Relaxed structures: InGa2AlO6

One point defect at a time was put into InGa2AlO6: Al vacancy; Ga vacancy (site 1 of 2); Al-on-In antisite. The perfect cell has 40 atoms. Its lattice was held, and the atoms relaxed.

A neutral Al vacancy in InGa2AlO6 (R3), 40-atom cell, spin-polarized, relaxed in PBE (VASP):
{"group": "R3", "cell": {"a": 10.287, "c": 13.651}, "sites": [["Al", "9b", 0.001, 0.4995, 0.6484], ["Ga", "3a", 0, 0, 0.1413], ["Ga", "3a", 0, 0, 0.8494], ["Ga", "9b", 0.0086, 0.5034, 0.8574], ["Ga", "9b", 0.0099, 0.5087, 0.1454], ["In", "3a", 0, 0, 0.3594], ["In", "9b", 0.0181, 0.5069, 0.3619], ["O", "9b", 0.0028, 0.8264, 0.9173], ["O", "9b", 0.0062, 0.3375, 0.5848], ["O", "9b", 0.013, 0.8211, 0.5739], ["O", "9b", 0.0269, 0.1826, 0.0811], ["O", "9b", 0.0317, 0.6851, 0.0763], ["O", "9b", 0.1537, 0.4679, 0.0825], ["O", "9b", 0.1633, 0.0269, 0.7605], ["O", "9b", 0.1644, 0.1497, 0.2447]]}

A neutral Ga vacancy (site 1 of 2) in InGa2AlO6 (R3), 40-atom cell, spin-polarized, relaxed in PBE (VASP):
{"group": "R3", "cell": {"a": 10.287, "c": 13.651}, "sites": [["Al", "3a", 0, 0, 0.6572], ["Al", "9b", 0.1686, 0.3378, 0.9811], ["Ga", "3a", 0, 0, 0.148], ["Ga", "9b", 0.1672, 0.8325, 0.1912], ["Ga", "9b", 0.1694, 0.3435, 0.4815], ["In", "3a", 0, 0, 0.3679], ["In", "9b", 0.1664, 0.8299, 0.6991], ["O", "9b", 0.001, 0.3207, 0.9108], ["O", "9b", 0.0097, 0.8453, 0.5804], ["O", "9b", 0.0362, 0.681, 0.0834], ["O", "9b", 0.0362, 0.1818, 0.0788], ["O", "9b", 0.1326, 0.6719, 0.5816], ["O", "9b", 0.1464, 0.4658, 0.0816], ["O", "9b", 0.1562, 0.0182, 0.7398], ["O", "9b", 0.1601, 0.1525, 0.247]]}

A neutral Al-on-In antisite in InGa2AlO6 (R3), 40-atom cell, relaxed in PBE (VASP):
{"group": "R3", "cell": {"a": 10.287, "c": 13.651}, "sites": [["Al", "3a", 0, 0, 0.3504], ["Al", "3a", 0, 0, 0.6485], ["Al", "9b", 0.1685, 0.3403, 0.9821], ["Ga", "3a", 0, 0, 0.1456], ["Ga", "3a", 0, 0, 0.8602], ["Ga", "9b", 0.0015, 0.5037, 0.8598], ["Ga", "9b", 0.0094, 0.5024, 0.1435], ["In", "9b", 0.0005, 0.5018, 0.3621], ["O", "9b", 0.0019, 0.8214, 0.9155], ["O", "9b", 0.0105, 0.3391, 0.5786], ["O", "9b", 0.0117, 0.8426, 0.5817], ["O", "9b", 0.0339, 0.1875, 0.083], ["O", "9b", 0.034, 0.6848, 0.0842], ["O", "9b", 0.1539, 0.02, 0.749], ["O", "9b", 0.1546, 0.1473, 0.2513], ["O", "9b", 0.1693, 0.4903, 0.0744]]}
